Relaxed structures: Yb4Rh7Sb6

In Yb4Rh7Sb6, one Sb atom in 24 was replaced by In or Pb. All runs used one cell of 68 atoms, in which the atoms and the lattice relaxed.

Yb4Rh7Sb6 (Im-3m), relaxed in BEEF-vdW (VASP):
{"group": "Im-3m", "cell": {"a": 8.774}, "sites": [["Rh", "2a", 0, 0, 0], ["Rh", "12d", 0, 0.25, 0.5], ["Sb", "12e", 0, 0, 0.3175], ["Yb", "8c", 0.25, 0.25, 0.25]]}

In substituting for Sb in Yb4Rh7Sb6 (Im-3m), 1 in 24, relaxed in r2SCAN (our DFT code):
{"group": "I4mm", "cell": {"a": 12.321, "c": 17.455}, "sites": [["In", "2a", 0, 0, 0.8456], ["Rh", "2a", 0, 0, 0.0049], ["Rh", "2a", 0, 0, 0.5041], ["Rh", "4b", 0, 0.5, 0.2501], ["Rh", "8c", 0.1248, 0.1248, 0.2509], ["Rh", "8c", 0.1261, 0.1261, 0.7503], ["Rh", "8c", 0.2484, 0.2484, 0.124], ["Rh", "8c", 0.2499, 0.2499, 0.3748], ["Rh", "16e", 0.1247, 0.3744, 0.0001], ["Sb", "2a", 0, 0, 0.1612], ["Sb", "2a", 0, 0, 0.3426], ["Sb", "2a", 0, 0, 0.6642], ["Sb", "4b", 0, 0.5, 0.0909], ["Sb", "4b", 0, 0.5, 0.4095], ["Sb", "8c", 0.1579, 0.1579, 0.9983], ["Sb", "8c", 0.1595, 0.1595, 0.5002], ["Sb", "16e", 0.1586, 0.3405, 0.2492], ["Yb", "8d", 0, 0.2486, 0.124], ["Yb", "8d", 0, 0.2489, 0.6251], ["Yb", "8d", 0, 0.2505, 0.3752], ["Yb", "8d", 0, 0.2509, 0.8727]]}

In substituting for Sb in Yb4Rh7Sb6 (Im-3m), 1 in 24, relaxed in PBEsol (our DFT code):
{"group": "I4mm", "cell": {"a": 12.213, "c": 17.302}, "sites": [["In", "2a", 0, 0, 0.8466], ["Rh", "2a", 0, 0, 0.0055], ["Rh", "2a", 0, 0, 0.5039], ["Rh", "4b", 0, 0.5, 0.2501], ["Rh", "8c", 0.1248, 0.1248, 0.2511], ["Rh", "8c", 0.126, 0.126, 0.7502], ["Rh", "8c", 0.2487, 0.2487, 0.124], ["Rh", "8c", 0.25, 0.25, 0.3747], ["Rh", "16e", 0.1247, 0.3744, 0.0001], ["Sb", "2a", 0, 0, 0.1606], ["Sb", "2a", 0, 0, 0.3439], ["Sb", "2a", 0, 0, 0.6628], ["Sb", "4b", 0, 0.5, 0.0919], ["Sb", "4b", 0, 0.5, 0.4086], ["Sb", "8c", 0.1571, 0.1571, 0.9984], ["Sb", "8c", 0.1586, 0.1586, 0.5001], ["Sb", "16e", 0.1577, 0.3414, 0.2491], ["Yb", "8d", 0, 0.2484, 0.1241], ["Yb", "8d", 0, 0.2489, 0.625], ["Yb", "8d", 0, 0.2507, 0.3752], ["Yb", "8d", 0, 0.2509, 0.8726]]}

In substituting for Sb in Yb4Rh7Sb6 (Im-3m), 1 in 24, relaxed in BEEF-vdW (VASP):
{"group": "I4mm", "cell": {"a": 12.396, "c": 17.576}, "sites": [["In", "2a", 0, 0, 0.8469], ["Rh", "2a", 0, 0, 0.0053], ["Rh", "2a", 0, 0, 0.5041], ["Rh", "4b", 0, 0.5, 0.2503], ["Rh", "8c", 0.1248, 0.1248, 0.2513], ["Rh", "8c", 0.1259, 0.1259, 0.7499], ["Rh", "8c", 0.2484, 0.2484, 0.1239], ["Rh", "8c", 0.2498, 0.2498, 0.8747], ["Rh", "16e", 0.1245, 0.3742, 0.0001], ["Sb", "2a", 0, 0, 0.1612], ["Sb", "2a", 0, 0, 0.3434], ["Sb", "2a", 0, 0, 0.6633], ["Sb", "4b", 0, 0.5, 0.0915], ["Sb", "4b", 0, 0.5, 0.4091], ["Sb", "8c", 0.1576, 0.1576, 0.9984], ["Sb", "8c", 0.1591, 0.1591, 0.4999], ["Sb", "16e", 0.1583, 0.3409, 0.2491], ["Yb", "8d", 0, 0.2485, 0.1242], ["Yb", "8d", 0, 0.2489, 0.625], ["Yb", "8d", 0, 0.2504, 0.8727], ["Yb", "8d", 0, 0.2508, 0.3751]]}

Pb substituting for Sb in Yb4Rh7Sb6 (Im-3m), 1 in 24, relaxed in r2SCAN (our DFT code):
{"group": "I4mm", "cell": {"a": 12.33, "c": 17.472}, "sites": [["Pb", "2a", 0, 0, 0.8458], ["Rh", "2a", 0, 0, 0.008], ["Rh", "2a", 0, 0, 0.5022], ["Rh", "4b", 0, 0.5, 0.2502], ["Rh", "8c", 0.125, 0.125, 0.251], ["Rh", "8c", 0.1265, 0.1265, 0.7487], ["Rh", "8c", 0.249, 0.249, 0.1242], ["Rh", "8c", 0.2499, 0.2499, 0.8748], ["Rh", "16e", 0.1248, 0.3746, 0.0001], ["Sb", "2a", 0, 0, 0.1619], ["Sb", "2a", 0, 0, 0.3425], ["Sb", "2a", 0, 0, 0.6613], ["Sb", "4b", 0, 0.5, 0.091], ["Sb", "4b", 0, 0.5, 0.4096], ["Sb", "8c", 0.1585, 0.1585, 0.9993], ["Sb", "8c", 0.1594, 0.1594, 0.4999], ["Sb", "16e", 0.1587, 0.3405, 0.2493], ["Yb", "8d", 0, 0.2488, 0.1243], ["Yb", "8d", 0, 0.2495, 0.6247], ["Yb", "8d", 0, 0.2506, 0.3751], ["Yb", "8d", 0, 0.2523, 0.8734]]}

Pb substituting for Sb in Yb4Rh7Sb6 (Im-3m), 1 in 24, relaxed in PBEsol (our DFT code):
{"group": "I4mm", "cell": {"a": 12.221, "c": 17.321}, "sites": [["Pb", "2a", 0, 0, 0.8466], ["Rh", "2a", 0, 0, 0.0079], ["Rh", "2a", 0, 0, 0.5022], ["Rh", "4b", 0, 0.5, 0.2503], ["Rh", "8c", 0.125, 0.125, 0.2512], ["Rh", "8c", 0.1264, 0.1264, 0.7486], ["Rh", "8c", 0.2491, 0.2491, 0.1243], ["Rh", "8c", 0.2499, 0.2499, 0.8748], ["Rh", "16e", 0.1247, 0.3746, 0.0001], ["Sb", "2a", 0, 0, 0.1613], ["Sb", "2a", 0, 0, 0.3436], ["Sb", "2a", 0, 0, 0.6603], ["Sb", "4b", 0, 0.5, 0.092], ["Sb", "4b", 0, 0.5, 0.4087], ["Sb", "8c", 0.1576, 0.1576, 0.9992], ["Sb", "8c", 0.1585, 0.1585, 0.4999], ["Sb", "16e", 0.1577, 0.3413, 0.2492], ["Yb", "8d", 0, 0.2486, 0.1243], ["Yb", "8d", 0, 0.2495, 0.6246], ["Yb", "8d", 0, 0.2507, 0.3751], ["Yb", "8d", 0, 0.2524, 0.8733]]}

Pb substituting for Sb in Yb4Rh7Sb6 (Im-3m), 1 in 24, relaxed in BEEF-vdW (VASP):
{"group": "I4mm", "cell": {"a": 12.406, "c": 17.594}, "sites": [["Pb", "2a", 0, 0, 0.8467], ["Rh", "2a", 0, 0, 0.0082], ["Rh", "2a", 0, 0, 0.5019], ["Rh", "4b", 0, 0.5, 0.2502], ["Rh", "8c", 0.1249, 0.1249, 0.2512], ["Rh", "8c", 0.1264, 0.1264, 0.7484], ["Rh", "8c", 0.2489, 0.2489, 0.1242], ["Rh", "8c", 0.2498, 0.2498, 0.8748], ["Rh", "16e", 0.1247, 0.3746, 0], ["Sb", "2a", 0, 0, 0.1618], ["Sb", "2a", 0, 0, 0.343], ["Sb", "2a", 0, 0, 0.6606], ["Sb", "4b", 0, 0.5, 0.0913], ["Sb", "4b", 0, 0.5, 0.4091], ["Sb", "8c", 0.1581, 0.1581, 0.9994], ["Sb", "8c", 0.1591, 0.1591, 0.4999], ["Sb", "16e", 0.1583, 0.3409, 0.2493], ["Yb", "8d", 0, 0.2487, 0.1244], ["Yb", "8d", 0, 0.2496, 0.6247], ["Yb", "8d", 0, 0.2507, 0.3751], ["Yb", "8d", 0, 0.2518, 0.8735]]}
